MgPb2Sn3TeSe5 (Cm)

MgPb2Sn3TeSe5 was modelled from MgPb2Sn3Te6 (C2/m) by replacing 83.3% of the Te by Se in an ordered pattern.

The geometry is from PBEsol (VASP, 450 eV cutoff) under symmetry constraints. Single-point runs followed with G0W0@HSE06 (VASP). Values from the machine-learned potential PET-OMat-S follow a separate relaxation.

Computing times, on virtual CPUs of a shared Intel Xeon server
Method | k-points | One run
PBEsol (VASP) | 6×3×6 | not given
r2SCAN (GPAW) | 6×3×6 | 35 min on 8 CPUs
CAM-B3LYP (VASP) | 3×2×3 | not given
HSE06 (VASP) | 3×2×3 | not given
G0W0@HSE06 (VASP) | 2×1×2 | not given
evGW@r2SCAN (VASP) | 2×1×2 | not given
PET-OMat-S | n/a | under 1 s on 1 CPU
One run is the wall time to compute the 12-atom cell from scratch, at fixed geometry with those k-points, plus any analysis of its bands, orbitals and charges, which differs between methods.

The G0W0@HSE06 k-mesh misses a band edge, which was reached by a step of 0.11 eV along the PBEsol bands. Spin-orbit coupling is left out of the properties listed below, though the crystal holds Pb and Te.

The crystal is monoclinic (Cm). Its primitive cell in POSCAR format:
MgPb2Sn3TeSe5
1.0
0 4.2359 0
-1.9337 0 8.2785
9.248 -2.118 0.0101
Mg Sn Se Te Pb
1 3 5 1 2
Direct
0.0007 0.0214 0.0014
0.9999 0.4951 0.9998
0.3362 0.1612 0.6723
0.6705 0.8366 0.3409
0.1561 0.0729 0.3122
0.8456 0.9289 0.6912
0.1613 0.5863 0.3226
0.8347 0.4122 0.6693
0.4964 0.2285 0.9928
0.5028 0.7665 0.0056
0.3299 0.6624 0.6598
0.6659 0.328 0.3319

Band gap (eV): PBEsol gives 0.18, G0W0@HSE06 gives 0.47
Formation energy (eV/atom): PBEsol gives −0.545, PET-OMat-S gives −0.553
Volume per atom (Å³): PBEsol gives 27.03, PET-OMat-S gives 28.56
Bulk modulus (GPa): PET-OMat-S gives 36

evGW@r2SCAN tends to overestimate gaps. The self-consistent evGW@r2SCAN in the program VASP gives a band gap of 0.35 eV.

At 0 K, PET-OMat-S finds no imaginary vibration in a supercell of 24 atoms. Its PBEsol energy of mixing from MgPb2Sn3Te6 and MgPb2Sn3Se6 in the C2/m structure is +4 meV/atom.